Relaxed structures from a DFT study of interstitial Si in Ga2O3 (C2/m)

They can include metastable forms and reference structures, such as a clean host or a free molecule. Learned potentials proposed many of the starting structures, and made any amorphous part.

A periodic cell (Ga64O96Si, charge +4), relaxed in r2SCAN:
161
Lattice="0 -12.1589 0 10.8679 0 5.6456 -2.7772 -6.0795 11.2817" pbc="T T T"
Ga 0.011 -9.097 0.556
O -0.293 -4.564 1.382
O -0.291 -1.501 1.38
Ga 0.694 -3.032 1.647
Ga 0.675 -12.117 1.651
Ga 0.676 -6.104 1.656
Si 2.482 -9.114 2.147
O 3.553 -4.589 2.174
O 3.555 -1.484 2.173
O 3.447 -10.453 2.275
O 3.449 -7.776 2.281
O 1.358 -9.116 3.312
O 1.198 -12.132 3.406
O 1.2 -6.099 3.41
O 1.197 -3.036 3.411
Ga 4.052 -4.555 3.943
Ga 4.051 -1.52 3.942
Ga 4.105 -10.644 4.068
Ga 4.107 -7.588 4.074
O 5.07 -12.159 4.209
O 5.071 -6.073 4.212
O 5.038 -3.037 4.244
O 5.084 -9.117 4.279
Ga 0.83 -13.673 4.55
Ga 6.969 -12.188 4.625
Ga 0.803 -10.658 4.58
Ga 0.804 -7.581 4.574
Ga 6.968 -6.046 4.624
Ga 0.829 -4.559 4.553
Ga 6.956 -3.037 4.575
Ga 6.956 -9.118 4.683
O 2.715 -13.662 5.242
O 2.717 -4.571 5.242
O 8.824 -12.18 5.335
O 2.702 -10.629 5.271
O 2.702 -7.609 5.272
O 8.821 -6.06 5.339
O 8.834 -3.041 5.291
O 8.963 -9.124 5.351
O 0.64 -9.119 5.902
O 0.645 -12.155 5.958
O 6.754 -10.632 6.018
O 6.751 -7.606 6.02
O 0.646 -6.085 5.956
O 6.763 -4.548 5.985
O 0.659 -3.04 5.969
O 6.765 -1.529 5.987
Ga 2.528 -12.144 6.631
Ga 2.528 -6.096 6.63
Ga 2.547 -3.04 6.581
Ga 2.513 -9.12 6.683
Ga 8.663 -4.535 6.694
Ga 8.666 -1.536 6.694
Ga 8.551 -10.71 6.804
Ga 8.539 -7.517 6.815
O 4.429 -12.158 6.997
O -1.69 -10.649 6.993
O 4.42 -9.123 7.007
O -1.69 -7.601 6.989
O 4.428 -6.084 6.998
O 4.409 -3.041 7.048
O -1.671 -13.708 7.095
O 10.459 -10.648 7.072
O 10.446 -7.564 7.087
O -1.669 -4.542 7.089
Ga -0.697 -9.125 7.245
Ga -0.622 -15.204 7.314
Ga 5.433 -13.682 7.281
Ga -0.686 -12.158 7.261
Ga 5.41 -10.638 7.34
Ga 5.406 -7.607 7.341
Ga -0.686 -6.093 7.256
Ga 5.433 -4.56 7.282
O 2.126 -13.685 7.76
O 2.138 -10.645 7.819
O 2.139 -7.597 7.82
O 2.128 -4.557 7.76
O 8.292 -3.034 7.85
O 8.22 -12.224 7.901
O 8.213 -9.117 7.861
O 8.207 -6.002 7.906
O -0.214 -9.128 9.028
O -0.218 -6.101 9.044
O 5.776 -13.699 9.089
O -0.224 -12.157 9.051
O 5.915 -10.638 9.097
O 5.913 -7.606 9.097
O 5.768 -4.542 9.09
O -0.22 -15.207 9.161
Ga 2.708 -13.579 9.444
Ga 2.713 -4.663 9.443
Ga 8.797 -12.156 9.64
Ga 2.623 -10.607 9.587
Ga 8.745 -9.118 9.623
Ga 2.625 -7.632 9.587
Ga 8.8 -6.08 9.64
Ga 8.819 -3.038 9.6
O 9.79 -13.672 9.935
O 3.637 -12.109 9.915
O 9.789 -10.62 9.869
O 3.641 -9.12 9.905
O 9.788 -7.617 9.868
O 3.637 -6.134 9.92
O 9.792 -4.563 9.931
O 3.428 -15.2 10.1
Ga -0.578 -16.794 10.163
Ga -0.572 -13.625 10.176
Ga 5.556 -12.146 10.242
Ga -0.586 -10.622 10.194
Ga -0.585 -7.631 10.19
Ga 5.557 -6.098 10.243
Ga 5.572 -15.2 10.261
Ga 5.553 -9.123 10.262
O 1.357 -16.766 10.865
O 7.466 -15.202 10.889
O 1.357 -13.637 10.868
O 7.453 -12.162 10.938
O 1.29 -10.655 10.904
O 1.29 -7.588 10.903
O 7.453 -6.082 10.935
O 7.43 -9.122 10.95
Ga 2.034 -15.204 11.588
O 5.393 -13.667 11.613
O -0.732 -12.254 11.636
O -0.749 -9.12 11.607
O -0.73 -5.985 11.632
O 5.394 -4.575 11.615
O 5.374 -10.659 11.662
O 5.374 -7.584 11.662
O -0.857 -15.188 11.87
Ga 7.328 -4.589 12.249
Ga 7.329 -13.662 12.25
Ga 1.153 -12.127 12.274
Ga 1.12 -9.115 12.313
Ga 1.154 -6.109 12.268
Ga 7.258 -10.645 12.365
Ga 7.257 -7.607 12.363
O 3.018 -9.113 12.644
O 3.035 -12.223 12.706
O 3.035 -6.003 12.708
O 3.245 -15.193 12.894
Ga 4.011 -10.637 12.942
Ga 4.013 -7.588 12.943
Ga 4.231 -13.608 13.049
Ga 4.231 -16.774 13.05
O 6.815 -15.205 13.335
O 6.937 -12.217 13.516
O 6.921 -9.126 13.511
O 6.937 -6.037 13.512
O 4.529 -10.643 14.703
O 4.53 -7.589 14.704
O 4.665 -16.706 14.816
O 4.659 -13.686 14.816
Ga 7.207 -15.221 15.046
Ga 7.363 -12.199 15.306
Ga 7.401 -9.132 15.278
Ga 7.364 -6.068 15.301
O 8.384 -10.68 15.561
O 8.385 -7.583 15.558
O 8.331 -16.615 15.675
O 8.328 -13.819 15.698

A periodic cell (Ga32O48Si, charge +2), relaxed in r2SCAN:
81
Lattice="7.5168 1.5199 -5.6385 -6.1282 7.5993 -0.0024 4.7396 7.5993 5.6432" pbc="T T T"
Ga 5.24 6.032 -4.711
Ga 5.348 3.071 -4.575
O 1.104 7.59 -4.26
O 7.243 3.013 -4.211
Ga 2.12 6.079 -4.075
Ga 2.126 9.095 -4.063
Ga 8.206 4.559 -3.958
O 4.371 7.596 -3.807
O 4.951 1.531 -3.48
O 4.957 4.595 -3.418
O 2.781 6.264 -2.268
O 2.583 3.064 -2.23
Si 3.972 7.56 -2.18
O 8.329 7.575 -2.184
O 2.778 8.875 -2.249
O 2.653 12.077 -2.214
Ga 6.236 7.552 -1.79
Ga 5.472 4.543 -1.654
Ga -0.763 6.05 -1.722
Ga -0.77 9.146 -1.713
Ga 5.42 10.593 -1.674
O 0.339 4.6 -1.411
O 0.202 7.598 -1.417
O 0.347 10.585 -1.433
O 6.416 12.122 -1.443
O 6.572 9.261 -1.182
Ga 2.185 1.528 -1.118
O 6.603 5.87 -1.125
Ga 2.224 4.513 -1.031
Ga 8.471 5.965 -0.985
Ga 8.44 9.207 -0.971
Ga 2.218 10.65 -0.986
Ga 1.887 7.623 -0.71
O 4.079 4.588 -0.379
O -2.05 6.065 -0.392
O 3.848 7.584 -0.401
O 10.27 9.096 -0.383
O -2.057 9.159 -0.381
O 4.086 10.561 -0.357
O 4.155 13.669 -0.378
O -4.145 7.681 0.206
O 8.117 13.59 0.21
O 1.946 6.019 0.341
O 8.212 7.588 0.349
O 2.006 3.061 0.353
O 1.923 9.17 0.394
O 8.237 10.683 0.381
O 2.114 12.09 0.395
Ga -2.281 7.629 0.906
Ga 3.938 6.061 1.029
Ga 3.945 15.201 1.03
Ga 3.925 9.115 1.068
Ga -2.258 10.635 1.063
Ga 3.974 12.128 1.075
O -0.352 10.673 1.345
O -0.401 4.54 1.441
O 5.814 6.091 1.409
O -0.384 7.569 1.386
O 5.826 9.096 1.402
O 5.869 12.153 1.4
Ga 0.632 6.04 1.62
Ga 6.863 7.592 1.629
Ga 6.855 10.61 1.629
Ga 0.703 12.167 1.616
Ga 0.572 9.137 1.718
O 3.49 4.579 2.19
O 3.513 7.574 2.164
O -2.581 9.061 2.184
O 3.595 10.626 2.205
O 3.579 13.668 2.156
O 1.243 9.13 3.409
O 1.216 12.152 3.373
O 1.245 15.206 3.385
Ga 4.065 7.603 3.925
Ga -2.044 12.142 3.93
Ga 4.072 10.655 3.968
O 5.034 9.126 4.231
O -1.082 13.679 4.223
Ga 0.812 10.634 4.529
Ga 0.812 13.679 4.493
O 2.74 10.635 5.27

A periodic cell (Ga32O48Si, charge +4), relaxed in r2SCAN:
81
Lattice="7.5168 1.5199 -5.6385 -6.1282 7.5993 -0.0024 4.7396 7.5993 5.6432" pbc="T T T"
O 3.422 6.184 -5.278
Ga 1.384 9.144 -5.144
Ga 5.321 6.085 -4.611
Ga 5.19 3.138 -4.5
O 7.077 3.069 -4.198
O 0.961 7.635 -4.164
Ga 8.157 4.536 -3.972
Ga 2.031 6.139 -4.003
Si 3.818 9.123 -3.458
O 4.818 1.53 -3.448
O 4.866 4.674 -3.387
O 4.85 7.821 -3.371
O 2.718 9.114 -2.3
O 2.558 3.043 -2.198
O 2.466 6.113 -2.216
O 2.607 12.149 -2.224
O 8.868 7.601 -2.107
Ga -0.638 9.157 -1.778
Ga 5.461 4.578 -1.654
Ga -0.623 5.976 -1.712
Ga 5.537 7.607 -1.574
Ga 5.522 10.668 -1.565
Ga 5.402 13.709 -1.621
O 6.484 6.083 -1.383
O 0.33 10.649 -1.404
O 6.459 12.202 -1.406
O 0.294 4.453 -1.337
O 6.493 9.138 -1.331
O 0.185 7.589 -1.204
Ga 2.214 1.576 -1.068
Ga 2.203 4.566 -1.074
Ga 2.221 10.676 -1.056
Ga 8.383 6.047 -1.016
Ga 2.189 7.568 -1.023
Ga 8.365 9.12 -0.976
O 4.113 4.532 -0.36
O 4.116 7.58 -0.399
O -1.991 9.142 -0.368
O 4.122 10.627 -0.358
O -1.993 6.071 -0.349
O 10.334 9.123 -0.294
O 4.094 13.639 -0.297
O 2.058 9.127 0.241
O 2.06 6.016 0.322
O 2.047 2.96 0.388
O 8.15 7.598 0.388
O 8.144 10.662 0.362
O 2.029 12.122 0.362
O -4.225 7.613 0.618
Ga -1.501 7.616 0.558
Ga 3.963 6.042 0.968
Ga 3.974 9.12 0.958
Ga -2.195 10.675 1.027
Ga 3.913 12.116 1.075
Ga 3.823 15.123 1.123
O 5.829 6.084 1.437
O -0.302 10.548 1.424
O 5.822 12.175 1.377
O -0.307 4.619 1.461
O 5.831 9.098 1.453
O -0.057 7.589 1.597
Ga 0.666 12.129 1.644
Ga 6.847 7.594 1.734
Ga 0.919 9.168 1.726
Ga 6.798 10.651 1.671
Ga 0.899 6 1.767
O 3.427 7.585 2.029
O 3.596 4.557 2.221
O 3.56 10.562 2.217
O 3.48 13.615 2.246
O -2.663 8.901 2.272
O 1.166 12.147 3.423
O 1.337 9.112 3.506
O 1.155 15.195 3.552
Ga 3.812 7.571 3.742
Ga 4.003 10.548 4.004
O 4.962 8.955 4.417
O -1.172 13.799 4.407
Ga 0.815 13.615 4.543
Ga 0.837 10.647 4.6
O 2.683 10.691 5.328

A periodic cell (Ga32O48Si, charge +4), relaxed in HSE06:
81
Lattice="7.5168 1.5199 -5.6385 -6.1282 7.5993 -0.0024 4.7396 7.5993 5.6432" pbc="T T T"
O 3.402 6.104 -5.281
Ga 5.213 2.964 -4.563
Ga 5.178 6.199 -4.519
O 1.089 7.63 -4.258
O 7.078 3.063 -4.177
Ga 2.056 6.104 -3.97
Ga 2.041 9.188 -3.997
O 4.84 4.579 -3.489
O 4.88 1.456 -3.432
O 4.872 7.72 -3.387
O 2.72 12.154 -2.292
O 2.542 6.094 -2.197
O 8.705 7.588 -2.215
O 2.401 9.171 -2.193
O 2.524 3.036 -2.084
Ga 5.488 4.645 -1.833
Ga -0.62 8.975 -1.77
Ga 5.456 7.629 -1.651
Ga -0.731 5.985 -1.623
Ga 5.529 10.648 -1.562
Ga 5.51 13.704 -1.551
O 6.457 6.102 -1.413
O 6.47 9.126 -1.374
O 0.296 7.487 -1.331
O 6.477 12.178 -1.322
O 0.24 4.409 -1.216
O 0.101 10.634 -1.205
Ga 2.195 1.444 -1.104
Ga 2.213 4.627 -1.073
Ga 2.204 7.609 -1.056
Ga 8.35 6.114 -1.047
Ga 8.369 9.086 -1.027
Ga 2.229 10.62 -0.994
O 4.144 4.61 -0.398
O 4.108 7.585 -0.358
O -1.983 9.081 -0.384
O 4.119 10.623 -0.372
O -1.904 3.04 -0.317
O -2.069 6.132 -0.326
O 10.211 9.074 -0.325
O 4.116 13.664 -0.334
O 2.053 9.07 0.344
Ga -1.322 10.651 0.301
O 2.041 12.154 0.257
O 2.054 6.003 0.399
O 8.155 7.553 0.365
O -4.09 7.716 0.374
O 8.153 10.644 0.388
Ga 0.011 3.081 0.579
O 1.901 3.062 0.639
Ga 3.93 6.109 1.042
Ga -2.2 7.614 1.032
Ga 3.969 9.082 0.991
Ga 3.977 12.162 0.99
Ga 3.917 15.151 1.061
O -0.456 4.622 1.428
O 5.826 5.997 1.415
O -0.308 7.65 1.449
O 5.844 9.126 1.432
O 5.846 12.144 1.452
Ga 6.795 7.569 1.641
O -0.094 10.629 1.58
Ga 0.65 6.062 1.672
Ga 6.851 10.637 1.731
Ga 0.881 12.202 1.729
Ga 0.865 9.045 1.767
O 3.474 10.625 2.063
O 3.615 7.593 2.222
Si -3.659 10.647 2.188
O 3.587 13.608 2.234
O 3.435 4.382 2.331
O -2.696 9.309 2.32
O 1.142 15.179 3.418
O 1.293 9.119 3.527
O 1.291 12.151 3.5
Ga 3.881 10.604 3.768
Ga 4.021 7.616 4.017
O -1.068 13.713 4.252
O 4.973 9.208 4.401
Ga 0.828 13.679 4.589
Ga 0.836 10.638 4.651

A periodic cell (Ga32O48Si, charge +2), relaxed in HSE06:
81
Lattice="7.5168 1.5199 -5.6385 -6.1282 7.5993 -0.0024 4.7396 7.5993 5.6432" pbc="T T T"
O 3.386 6.105 -5.271
Ga 5.21 3.039 -4.602
Ga 5.263 6.108 -4.58
O 7.504 3.033 -4.434
O 1.038 7.594 -4.196
Ga 2.058 6.085 -3.963
Ga 8.088 4.693 -3.754
Ga 2.069 9.005 -3.765
O 5.135 4.535 -3.443
O 4.909 7.638 -3.444
O 4.967 1.552 -3.325
O 2.762 3.263 -2.442
O 2.593 6.089 -2.207
O 8.709 7.617 -2.185
O 2.564 9.121 -2.07
O 2.594 12.194 -2.099
Ga 2.895 1.527 -1.712
Ga 5.403 7.593 -1.675
Ga 5.388 10.631 -1.697
Ga 5.406 4.554 -1.626
Ga -0.708 6.082 -1.645
Ga -0.415 9.117 -1.613
Ga 5.402 13.664 -1.645
O 0.267 4.528 -1.386
O 6.401 6.082 -1.371
O 6.378 9.119 -1.365
O 0.402 10.706 -1.413
O 6.389 12.141 -1.395
O 0.379 7.528 -1.342
Ga 2.185 4.568 -1.114
Ga 8.322 6.119 -0.993
Ga 2.257 7.554 -0.969
Ga 8.272 9.119 -1.045
Ga 2.249 10.674 -0.928
O 4.039 4.46 -0.355
O -2.083 6.143 -0.354
O -1.818 9.111 -0.382
O 4.112 7.573 -0.319
O 10.162 9.116 -0.252
O 4.112 10.638 -0.334
O 4.081 13.715 -0.333
Si 1.266 1.538 -0.188
O 8.129 7.613 0.344
O 8.118 10.638 0.334
O 2.043 6.027 0.358
O -4.27 7.625 0.44
O 2.042 9.114 0.403
O 2.038 12.19 0.405
O 1.83 3.026 0.479
Ga -2.127 7.596 1.036
Ga 3.889 6.03 1.072
Ga 3.91 9.104 1.069
Ga -2.149 10.628 1.058
Ga 3.908 12.192 1.056
Ga 3.875 15.196 1.098
O 5.776 6.007 1.345
O 5.788 12.202 1.336
O -0.347 4.647 1.397
O -0.26 7.61 1.405
O -0.264 10.627 1.376
O 5.805 9.105 1.471
Ga 6.731 10.682 1.548
Ga 6.738 7.527 1.553
Ga 0.728 6.105 1.681
Ga 0.726 9.123 1.709
Ga 0.701 12.144 1.69
O -2.564 9.104 2.146
O 3.552 4.512 2.213
O 3.525 7.567 2.204
O 3.546 10.646 2.183
O 3.59 13.679 2.23
O 1.34 14.984 3.224
O 1.19 9.114 3.473
O 1.16 12.127 3.458
Ga 3.854 7.515 3.981
Ga 3.86 10.711 3.955
O -1.129 13.695 4.255
O 4.717 9.114 4.372
Ga 0.789 13.659 4.541
Ga 0.757 10.637 4.608
O 2.632 10.675 5.327

A periodic cell (Ga32O48Si), relaxed in HSE06:
81
Lattice="7.5168 1.5199 -5.6385 -6.1282 7.5993 -0.0024 4.7396 7.5993 5.6432" pbc="T T T"
O 3.463 6.101 -5.248
Ga 5.324 3.035 -4.606
Ga 5.309 6.106 -4.572
O 7.218 3.048 -4.355
O 1.135 7.636 -4.257
Ga 2.082 6.093 -4.012
Ga 2.113 9.168 -3.968
O 5.02 1.52 -3.455
O 5.01 4.569 -3.451
O 4.959 7.637 -3.427
Si 3.786 12.157 -2.805
O 2.628 3.017 -2.411
O 2.567 6.088 -2.244
O 8.636 7.585 -2.181
O 2.518 9.17 -2.171
O 2.361 12.188 -1.854
Ga 5.532 4.607 -1.713
Ga 5.411 7.698 -1.657
Ga -0.618 9.095 -1.717
Ga -0.686 6.058 -1.626
Ga 5.398 10.8 -1.578
Ga 5.426 13.533 -1.557
O 0.313 4.53 -1.42
O 0.323 7.572 -1.362
O 6.383 9.233 -1.397
O 6.387 6.173 -1.329
O 0.271 10.64 -1.314
O 6.618 12.158 -1.276
Ga 2.226 1.514 -1.225
Ga 2.248 4.523 -1.237
Ga 2.211 7.587 -1.058
Ga 8.325 9.141 -1.066
Ga 8.251 6.17 -0.849
Ga 2.137 10.594 -0.838
O -1.985 9.067 -0.459
O 4.145 4.583 -0.443
O -2.036 6.089 -0.355
O 4.064 7.607 -0.369
O 10.213 9.091 -0.372
O 4.054 10.592 -0.226
O 4.063 13.738 -0.243
O 2.122 3.023 -0.035
O 2.029 6.059 0.345
O -4.094 7.599 0.334
O 8.213 10.617 0.328
O 8.12 7.644 0.403
O 1.996 9.085 0.402
O 1.996 12.179 0.542
Ga -2.073 10.621 0.708
Ga 3.881 6.078 0.99
Ga -2.217 7.581 0.99
Ga 3.903 9.107 1.091
Ga 3.878 12.168 1.14
Ga 3.962 15.207 1.064
Ga 0.74 3.05 1.288
O -0.313 4.566 1.29
O 5.811 9.102 1.346
O 5.815 12.177 1.348
O 5.766 6.051 1.399
O -0.317 7.579 1.389
O -0.301 10.622 1.394
Ga 6.801 10.637 1.52
Ga 0.695 6.055 1.667
Ga 6.758 7.574 1.66
Ga 0.663 9.087 1.695
Ga 0.638 12.156 1.766
O 3.528 4.454 2.14
O -2.58 9.196 2.093
O 3.565 7.558 2.199
O 3.55 10.621 2.248
O 3.598 13.713 2.259
O 1.234 9.102 3.418
O 1.136 15.145 3.41
O 1.212 12.18 3.482
Ga 4.026 7.53 3.975
Ga 4.065 10.599 3.978
O 5.035 9.061 4.207
O -1.133 13.589 4.245
Ga 0.936 10.629 4.59
Ga 0.781 13.665 4.631
O 2.745 10.632 5.286

A periodic cell (Ga32O48Si, charge +1, net moment 1 μB), relaxed in HSE06:
81
Lattice="7.5168 1.5199 -5.6385 -6.1282 7.5993 -0.0024 4.7396 7.5993 5.6432" pbc="T T T"
O 3.424 6.078 -5.261
Ga 5.329 3.053 -4.587
Ga 5.304 6.061 -4.557
O 7.284 3.064 -4.318
O 1.074 7.632 -4.22
Ga 2.055 6.101 -4.006
Ga 8.134 4.675 -3.921
Ga 2.047 9.119 -3.852
O 4.865 1.556 -3.465
O 5.078 4.521 -3.379
O 4.982 7.582 -3.437
O 2.731 3.177 -2.331
O 2.551 6.116 -2.242
O 8.493 7.614 -2.237
O 2.665 9.134 -2.157
O 2.53 12.165 -2.2
Ga 3.736 1.527 -2.069
Ga 5.451 10.645 -1.78
Ga 5.523 7.503 -1.704
Ga 5.469 4.394 -1.587
Ga -0.638 6.26 -1.624
O 0.344 4.676 -1.375
O 6.386 9.114 -1.379
O 6.448 12.121 -1.408
O 6.421 5.963 -1.346
O 0.315 7.794 -1.237
O 0.307 10.454 -1.236
Ga 2.236 4.619 -1.068
Ga 8.332 6.085 -1.059
Ga 2.253 7.596 -1.08
Ga 8.326 9.128 -1.088
Ga 2.237 10.665 -1.056
Ga 1.675 1.518 -0.648
O -2.048 6.11 -0.381
O 4.171 7.529 -0.402
O 4.146 10.69 -0.422
O 4.102 13.693 -0.366
O -2.034 3.103 -0.279
O 4.068 4.506 -0.336
O -1.717 9.115 -0.327
O 10.199 9.101 -0.281
Si 0.001 9.114 -0.012
O 2.057 6.104 0.329
O 8.175 7.542 0.297
O 1.684 9.12 0.276
O 8.193 10.684 0.282
O 1.961 3.095 0.389
O -4.152 7.562 0.412
O 2.031 12.151 0.356
Ga 4.392 9.117 0.7
Ga 3.917 15.231 1.048
Ga 3.891 6.009 1.105
Ga -2.228 7.55 1.069
Ga -2.234 10.633 1.083
Ga 3.868 12.245 1.104
O -0.316 7.78 1.196
O -0.314 10.437 1.203
O -0.298 4.68 1.35
O 5.8 5.966 1.395
O 6.109 9.078 1.386
O 5.789 12.169 1.372
Ga 0.682 6.258 1.602
Ga 6.884 7.417 1.594
Ga 6.883 10.725 1.57
Ga 0.657 11.966 1.626
Ga 2.537 9.124 2.037
O -2.652 9.091 2.138
O 3.592 4.473 2.248
O 3.635 13.791 2.245
O 3.241 7.21 2.427
O 3.236 11.028 2.418
O 1.325 15.082 3.335
O 1.332 9.104 3.434
O 1.019 12.118 3.417
Ga 3.966 7.5 4.048
Ga 3.978 10.843 4.046
Ga -2.042 12.14 4.01
O 4.79 9.162 4.156
O -1.055 13.678 4.319
Ga 0.837 10.61 4.554
Ga 0.846 13.62 4.584

A periodic cell (Ga32O48Si, charge +3, net moment 1 μB), relaxed in HSE06:
81
Lattice="7.5168 1.5199 -5.6385 -6.1282 7.5993 -0.0024 4.7396 7.5993 5.6432" pbc="T T T"
O 3.408 6.089 -5.287
Ga 5.215 2.955 -4.551
Ga 5.173 6.179 -4.507
O 1.093 7.627 -4.268
O 7.087 3.035 -4.183
Ga 2.055 6.1 -3.984
Ga 2.064 9.173 -4
O 4.871 4.566 -3.471
O 4.885 1.456 -3.415
O 4.867 7.711 -3.397
O 2.684 12.158 -2.282
O 2.553 6.102 -2.215
O 8.713 7.589 -2.217
O 2.453 9.164 -2.206
O 2.521 3.035 -2.095
Ga 5.502 4.612 -1.79
Ga 5.458 7.622 -1.664
Ga -0.605 9.025 -1.739
Ga -0.716 6.007 -1.63
Ga 5.522 10.642 -1.555
Ga 5.513 13.698 -1.548
O 6.458 6.1 -1.405
O 6.471 9.121 -1.378
O 0.306 7.511 -1.334
O 6.481 12.17 -1.326
O 0.261 4.437 -1.23
O 0.189 10.638 -1.233
Ga 2.204 1.429 -1.128
Ga 2.219 4.636 -1.096
Ga 2.213 7.619 -1.075
Ga 8.347 6.121 -1.037
Ga 8.374 9.088 -1.036
Ga 2.195 10.619 -1.005
O 4.136 4.605 -0.401
O 4.111 7.593 -0.369
O -1.99 9.084 -0.387
O 4.107 10.63 -0.373
O -1.871 3.037 -0.311
O -2.064 6.117 -0.339
O 10.213 9.078 -0.326
O 4.117 13.671 -0.335
O 2.06 9.071 0.34
O 2.052 12.171 0.27
O 2.057 6.011 0.388
O 8.158 7.564 0.362
O -4.082 7.701 0.359
O 8.162 10.649 0.382
Ga -1.518 10.651 0.482
Ga -0.002 3.081 0.629
O 1.883 3.061 0.664
Ga 3.932 6.14 1.011
Ga -2.195 7.583 1.002
Ga 3.96 9.099 0.992
Ga 3.964 12.166 0.992
Ga 3.918 15.158 1.071
O -0.456 4.638 1.437
O 5.815 6.004 1.409
O -0.314 7.646 1.445
O 5.843 9.129 1.419
O 5.842 12.142 1.443
O -0.087 10.628 1.546
Ga 6.793 7.571 1.63
Ga 0.665 6.069 1.667
Ga 0.856 9.047 1.748
Ga 6.854 10.637 1.719
Ga 0.867 12.203 1.713
O 3.483 10.632 2.077
O 3.611 7.6 2.214
Si -3.691 10.645 2.213
O 3.595 13.617 2.23
O 3.434 4.36 2.332
O -2.701 9.323 2.32
O 1.152 15.163 3.401
O 1.283 9.114 3.515
O 1.275 12.143 3.488
Ga 3.934 10.611 3.777
Ga 4.02 7.612 4.009
O -1.065 13.709 4.247
O 4.995 9.185 4.371
Ga 0.845 10.631 4.634
Ga 0.833 13.667 4.573

A periodic cell (Ga32O48Si, charge +1, net moment 1 μB), relaxed in HSE06:
81
Lattice="7.5168 1.5199 -5.6385 -6.1282 7.5993 -0.0024 4.7396 7.5993 5.6432" pbc="T T T"
O 3.428 6.128 -5.29
Ga 5.32 6.038 -4.653
Ga 5.168 3.038 -4.573
O 7.026 3.137 -4.465
Ga 1.914 9.221 -4.399
O 1.077 7.622 -4.273
Ga 8.132 4.54 -4.007
Ga 2.129 6.125 -3.951
O 5.206 7.563 -3.562
O 4.932 1.498 -3.417
O 4.879 4.574 -3.447
O 4.772 10.531 -3.154
Si 3.271 9.946 -2.693
O 2.588 3.005 -2.176
O 2.554 6.005 -2.165
O 8.659 7.614 -2.217
O 2.465 12.27 -2.229
O 3.435 8.458 -2.126
Ga 5.349 4.6 -1.683
Ga -0.597 6.075 -1.706
Ga 5.263 7.625 -1.694
Ga -0.699 9.098 -1.659
Ga 5.381 13.694 -1.631
O 0.312 4.514 -1.4
O 6.328 6.112 -1.378
O 0.388 7.626 -1.418
Ga 5.605 10.65 -1.394
O 0.21 10.663 -1.384
O 6.45 12.219 -1.361
O 6.414 9.055 -1.337
Ga 2.207 1.476 -1.107
Ga 8.251 6.148 -1.055
Ga 8.317 9.1 -1.051
Ga 2.188 4.508 -1.018
Ga 2.266 7.477 -0.923
Ga 2.022 10.788 -0.849
O -1.987 6.07 -0.484
O 4.046 13.663 -0.353
O 4.061 4.524 -0.335
O -2.009 9.084 -0.285
O 10.174 9.095 -0.342
O 4.157 10.669 -0.253
O 4.146 7.489 -0.132
O -4.054 7.551 0.191
O 8.137 7.584 0.349
O 2.027 9.137 0.32
O 2.039 2.953 0.397
O 2.004 6.025 0.399
O 8.099 10.633 0.362
O 1.978 12.187 0.403
Ga -2.116 7.468 0.865
Ga -2.218 10.67 0.992
Ga 3.888 15.184 1.045
Ga 3.901 6.065 1.137
Ga 3.927 9.101 1.096
Ga 3.951 12.166 1.082
O -0.294 4.538 1.272
O -0.274 7.62 1.333
O 5.802 6.064 1.444
O 5.821 9.139 1.416
O -0.34 10.592 1.399
O 5.865 12.196 1.399
Ga 6.788 7.597 1.621
Ga 0.63 6.056 1.676
Ga 0.722 9.106 1.674
Ga 6.805 10.658 1.717
Ga 0.622 12.142 1.691
O 3.573 4.512 2.226
O 3.542 10.636 2.223
O 3.601 13.677 2.198
O 3.457 7.611 2.257
O 1.155 12.149 3.42
O 1.191 15.196 3.364
O 1.106 9.119 3.454
Ga 3.981 7.599 3.983
Ga 4.016 10.619 3.992
O 5.021 9.094 4.253
O -1.131 13.692 4.267
Ga 0.822 13.672 4.504
Ga 0.82 10.67 4.593
O 2.645 10.662 5.245

A periodic cell (Ga32O48Si, charge +3, net moment 1 μB), relaxed in HSE06:
81
Lattice="7.5168 1.5199 -5.6385 -6.1282 7.5993 -0.0024 4.7396 7.5993 5.6432" pbc="T T T"
O 3.416 6.081 -5.27
Ga 5.367 3.068 -4.661
Ga 5.316 6.057 -4.56
O 7.277 3.068 -4.325
O 1.122 7.588 -4.281
Ga 8.162 4.641 -3.957
Ga 2.053 6.044 -3.992
Ga 2.046 9.12 -3.914
O 5.05 1.516 -3.576
O 5.038 4.504 -3.396
O 4.975 7.58 -3.429
O 2.539 6.052 -2.221
O 8.589 7.658 -2.247
O 2.612 9.121 -2.18
O 2.527 12.178 -2.209
O 2.695 2.863 -2.144
Ga -2.036 9.094 -2.118
Ga 5.474 7.519 -1.682
Ga 5.463 10.644 -1.723
Ga 5.475 4.416 -1.611
Ga -0.647 6.207 -1.622
O 0.321 4.607 -1.422
O 6.393 12.174 -1.365
O 6.411 5.991 -1.338
O 6.355 9.095 -1.302
O 0.271 7.796 -1.227
O 0.274 10.432 -1.222
Ga 8.321 6.106 -1.084
Ga 2.209 7.573 -1.132
Ga 2.217 10.674 -1.103
Ga 2.21 4.597 -0.995
Ga 8.274 9.096 -0.986
Ga 1.809 1.529 -0.8
O -2.047 6.109 -0.369
O 4.11 7.596 -0.361
O 10.206 9.096 -0.398
O 4.108 10.61 -0.362
O 4.095 13.673 -0.372
O 4.076 4.538 -0.348
O -1.751 9.123 -0.303
Si -0.011 9.123 0.013
O 2.037 6.124 0.349
O 8.176 7.55 0.338
O 1.727 9.118 0.314
O 2.014 3.048 0.363
O -4.112 7.637 0.366
O 8.176 10.66 0.389
O 2.036 12.114 0.37
Ga 4.349 9.112 0.781
Ga 3.912 6.059 1.002
Ga 3.879 12.199 1.039
Ga 3.979 15.17 0.976
Ga -2.242 7.57 1.112
Ga -2.238 10.676 1.141
O -0.305 7.81 1.228
O -0.305 10.449 1.229
O -0.292 4.649 1.339
O 5.806 6.037 1.429
O 5.789 12.094 1.443
O 6.002 9.067 1.487
Ga 0.633 6.232 1.609
Ga 0.631 12.028 1.62
Ga 6.909 7.47 1.674
Ga 6.891 10.661 1.699
O 3.451 7.773 2.147
Ga 2.071 9.143 2.121
O 3.573 4.603 2.225
O -2.635 9.125 2.188
O 3.441 10.508 2.178
O 3.615 13.716 2.237
O 1.122 12.118 3.401
O 1.312 15.333 3.47
O 1.072 9.123 3.557
Ga 3.991 7.581 3.951
Ga 3.97 10.766 3.977
Ga -2.059 12.197 3.991
O 4.878 9.172 4.171
O -1.044 13.74 4.202
Ga 0.857 13.628 4.605
Ga 0.759 10.663 4.655
O 2.689 10.684 5.3
